Trigonal PbZn4S5 from first principles

This crystal was derived from CdZn4S5 (R3m; itself made from ZnS by substitution) by replacing Cd by Pb.

PBEsol: plane-wave DFT (VASP), gave the structure
HSE06: hybrid DFT (VASP), at the PBEsol geometry
SevenNet-0: machine-learned potential, relaxed for itself

Computing times, on virtual CPUs of a shared server
Method | k-points | One run
PBEsol (VASP) | 7×7×7 | 5 min on 1 CPU
r2SCAN (VASP) | 7×7×7 | 6.2 min on 8 CPUs
HSE06 (VASP) | 4×4×4 | 13 min on 16 CPUs
SevenNet-0 | n/a | 1 s on 1 CPU
One run is the wall time to compute the 10-atom cell from scratch, at fixed geometry with those k-points, plus any analysis of its bands, orbitals and charges, which differs between methods.

A machine-learned potential finds that this structure, once disturbed, distorts and gains at least 26 meV per atom. Spin-orbit coupling is left out of the properties listed below, though the crystal holds Pb. The formation energy's elemental references include the S8 molecule.

{"space_group": "R3m (No. 160, hexagonal axes)", "abc_angstrom": [3.831, 3.831, 50.718], "angles": [90, 90, 120], "sites": [["S", "3a", 0, 0, 0.6962], ["S", "3a", 0, 0, 0.0896], ["S", "3a", 0, 0, 0.4834], ["S", "3a", 0, 0, 0.2108], ["S", "3a", 0, 0, 0.9384], ["Zn", "3a", 0, 0, 0.7426], ["Zn", "3a", 0, 0, 0.1362], ["Zn", "3a", 0, 0, 0.5302], ["Zn", "3a", 0, 0, 0.2573], ["Pb", "3a", 0, 0, 0.9986]]}

Band gap (eV): PBEsol gives 0.65, HSE06 gives 1.44
Formation energy (eV/atom): PBEsol gives −0.673, SevenNet-0 gives −0.704
Volume per atom (Å³): PBEsol gives 21.49, SevenNet-0 gives 22.44
Harmonic-mean electron mass (m_e): PBEsol gives 0.933

In PBEsol the gap is indirect; the valence edge is mainly S p; the conduction edge is mainly Pb p and S p.

At 0 K, SevenNet-0 finds it unstable, with imaginary vibration at the zone centre (down to 26i cm⁻¹).